Relaxed structures: PtPdSe2S2

One point defect at a time was put into PtPdSe2S2: S vacancy (next to 2 Pt and 1 S); Pt-on-Se antisite (next to 2 Pd and 1 Se); Se-on-Pt antisite (site 2 of 2). The perfect cell has 24 atoms. Its lattice was held, and the atoms relaxed.

PtPdSe2S2 (P-1), relaxed in rev-vdW-DF2 (VASP):
{"group": "P-1", "cell": {"a": 5.6, "b": 5.706, "c": 7.939, "alpha": 87.65, "beta": 89.89, "gamma": 89.24}, "sites": [["Pd", "1f", 0.5, 0, 0.5], ["Pd", "1g", 0, 0.5, 0.5], ["Pt", "1a", 0, 0, 0], ["Pt", "1e", 0.5, 0.5, 0], ["S", "2i", 0.1109, 0.6124, 0.0753], ["S", "2i", 0.3926, 0.3824, 0.5742], ["Se", "2i", 0.1054, 0.881, 0.6041], ["Se", "2i", 0.3929, 0.1084, 0.1055]]}

A neutral S vacancy (next to 2 Pt and 1 S) in PtPdSe2S2 (P-1), 24-atom cell, relaxed in rev-vdW-DF2 (VASP):
23
Lattice="5.5627 5.667 0.1146 5.6376 -5.7423 -0.127 -0.0323 5.5473 -7.8165" pbc="T T T"
Pt 2.817 2.577 -7.666
Pt 5.581 5.337 -7.31
S 5.064 8.868 -7.284
S 4.957 3.159 -7.22
Se 9.086 5.997 -6.89
Se 3.284 6.093 -6.897
Se 6.175 6.375 -4.923
Se 6.125 0.644 -4.734
S 2.176 3.507 -4.583
S 7.718 3.456 -4.528
Pd 2.786 -0.005 -4.065
Pd 8.394 -0.032 -4.084
Pd 11.131 2.82 -4.134
Pd 5.54 2.848 -3.888
S 8.977 2.144 -3.433
S 3.322 2.191 -3.358
Se 4.968 -0.734 -3.157
Se 5.001 5.114 -3.173
Se 2.238 -0.837 -0.814
S 6.303 -3.638 -0.715
Se 7.721 -0.709 -0.64
Pt 2.839 2.754 0.044
Pt 5.61 5.576 0.066

A neutral Pt-on-Se antisite (next to 2 Pd and 1 Se) in PtPdSe2S2 (P-1), 24-atom cell, relaxed in rev-vdW-DF2 (VASP):
24
Lattice="5.5627 5.667 0.1146 5.6376 -5.7423 -0.127 -0.0323 5.5473 -7.8165" pbc="T T T"
S 4.916 3.257 -7.298
S 4.869 8.982 -7.201
Se 3.292 6.117 -7.003
Se 8.928 6.057 -6.995
Se 6.213 6.344 -4.694
Se 6.085 0.421 -4.645
S 7.828 3.398 -4.498
S 2.224 3.482 -4.45
Pd 5.686 -2.879 -4.016
Pd 2.887 -0.052 -4.039
Pd 8.406 -0.094 -3.874
Pd 5.626 2.751 -3.923
S 3.444 2.099 -3.348
S 9.049 2.149 -3.318
Se 5.047 4.984 -3.095
Pt 5.169 -0.582 -2.735
Se 7.752 -0.73 -0.955
Se 2.18 -0.706 -0.92
S 6.192 -3.595 -0.742
S 6.166 2.119 -0.58
Pt 5.538 -0.097 -0.039
Pt 8.34 2.74 0.032
Pt 2.731 2.786 -0.018
Pt 5.515 5.622 0.042

A neutral Se-on-Pt antisite (site 2 of 2) in PtPdSe2S2 (P-1), 24-atom cell, relaxed in rev-vdW-DF2 (VASP):
24
Lattice="5.5627 5.667 0.1146 5.6376 -5.7423 -0.127 -0.0323 5.5473 -7.8165" pbc="T T T"
S 4.996 3.296 -7.322
Se 3.297 6.097 -7.08
S 4.887 8.85 -6.983
Se 8.855 6.179 -6.753
Se 6.193 0.544 -4.757
Se 6.148 6.245 -4.691
S 2.178 3.427 -4.484
S 7.776 3.368 -4.491
Pd 2.803 -0.097 -3.972
Pd 5.584 2.736 -3.914
Pd -0.016 2.774 -3.908
Pd 2.765 5.607 -3.851
S 8.99 2.045 -3.345
S 3.392 2.104 -3.338
Se 5.02 -0.773 -3.138
Se 4.975 4.928 -3.072
Se 2.313 -0.707 -1.076
S 6.281 -3.378 -0.846
Se 7.871 -0.625 -0.749
S 6.171 2.176 -0.507
Pt 2.819 -2.871 -0.064
Se 0 0 0
Pt 5.6 -0.038 -0.006
Pt 2.781 2.834 0.057
